Relaxed structures: BaTi4O6

One point defect at a time was put into BaTi4O6: O vacancy (6-fold site); Ti vacancy (4-fold site). The perfect cell has 33 atoms. Its lattice was held, and the atoms relaxed.

A neutral O vacancy (6-fold site) in BaTi4O6 (P4/mmm), 33-atom cell, relaxed in r2SCAN:
{"group": "Cmmm", "cell": {"a": 5.669, "b": 17.007, "c": 8.234}, "sites": [["Ba", "2a", 0, 0, 0], ["Ba", "4i", 0, 0.3314, 0], ["O", "2d", 0, 0, 0.5], ["O", "4i", 0, 0.1679, 0], ["O", "4j", 0, 0.3332, 0.5], ["O", "8m", 0.25, 0.25, 0.2508], ["O", "16r", 0.249, 0.417, 0.2464], ["Ti", "4f", 0.25, 0.25, 0.5], ["Ti", "4l", 0, 0.5, 0.2491], ["Ti", "8n", 0, 0.166, 0.2377], ["Ti", "8q", 0.2497, 0.4169, 0.5]]}

A neutral O vacancy (6-fold site) in BaTi4O6 (P4/mmm), 33-atom cell, relaxed in PBEsol:
{"group": "Cmmm", "cell": {"a": 5.641, "b": 16.922, "c": 8.161}, "sites": [["Ba", "2a", 0, 0, 0], ["Ba", "4i", 0, 0.331, 0], ["O", "2d", 0, 0, 0.5], ["O", "4i", 0, 0.1681, 0], ["O", "4j", 0, 0.3333, 0.5], ["O", "8m", 0.25, 0.25, 0.2499], ["O", "16r", 0.2489, 0.4171, 0.2452], ["Ti", "4f", 0.25, 0.25, 0.5], ["Ti", "4l", 0, 0.5, 0.2501], ["Ti", "8n", 0, 0.1659, 0.2383], ["Ti", "8q", 0.2491, 0.4171, 0.5]]}

A neutral Ti vacancy (4-fold site) in BaTi4O6 (P4/mmm), 33-atom cell, relaxed in r2SCAN:
{"group": "P2/m", "cell": {"a": 5.669, "b": 8.234, "c": 8.964, "beta": 108.43}, "sites": [["Ba", "1d", 0.5, 0, 0], ["Ba", "2m", 0.1562, 0, 0.3278], ["O", "1a", 0, 0, 0], ["O", "1e", 0.5, 0.5, 0], ["O", "2k", 0, 0.2519, 0.5], ["O", "2l", 0.5, 0.2241, 0.5], ["O", "2m", 0.3227, 0, 0.6769], ["O", "2n", 0.1537, 0.5, 0.3324], ["O", "4o", 0.1685, 0.2542, 0.8383], ["O", "4o", 0.3342, 0.2511, 0.1716], ["Ti", "1f", 0, 0.5, 0.5], ["Ti", "2i", 0, 0.2386, 0], ["Ti", "2n", 0.1822, 0.5, 0.8314], ["Ti", "2n", 0.3318, 0.5, 0.1843], ["Ti", "4o", 0.3425, 0.2332, 0.6588]]}

A neutral Ti vacancy (4-fold site) in BaTi4O6 (P4/mmm), 33-atom cell, relaxed in PBEsol:
{"group": "P2/m", "cell": {"a": 5.641, "b": 8.161, "c": 8.919, "beta": 108.43}, "sites": [["Ba", "1d", 0.5, 0, 0], ["Ba", "2m", 0.1565, 0, 0.3278], ["O", "1a", 0, 0, 0], ["O", "1e", 0.5, 0.5, 0], ["O", "2k", 0, 0.2511, 0.5], ["O", "2l", 0.5, 0.2241, 0.5], ["O", "2m", 0.3235, 0, 0.6765], ["O", "2n", 0.1554, 0.5, 0.3329], ["O", "4o", 0.1696, 0.2526, 0.8371], ["O", "4o", 0.3339, 0.2504, 0.171], ["Ti", "1f", 0, 0.5, 0.5], ["Ti", "2i", 0, 0.2389, 0], ["Ti", "2n", 0.1803, 0.5, 0.8323], ["Ti", "2n", 0.3288, 0.5, 0.1821], ["Ti", "4o", 0.3418, 0.2336, 0.6592]]}
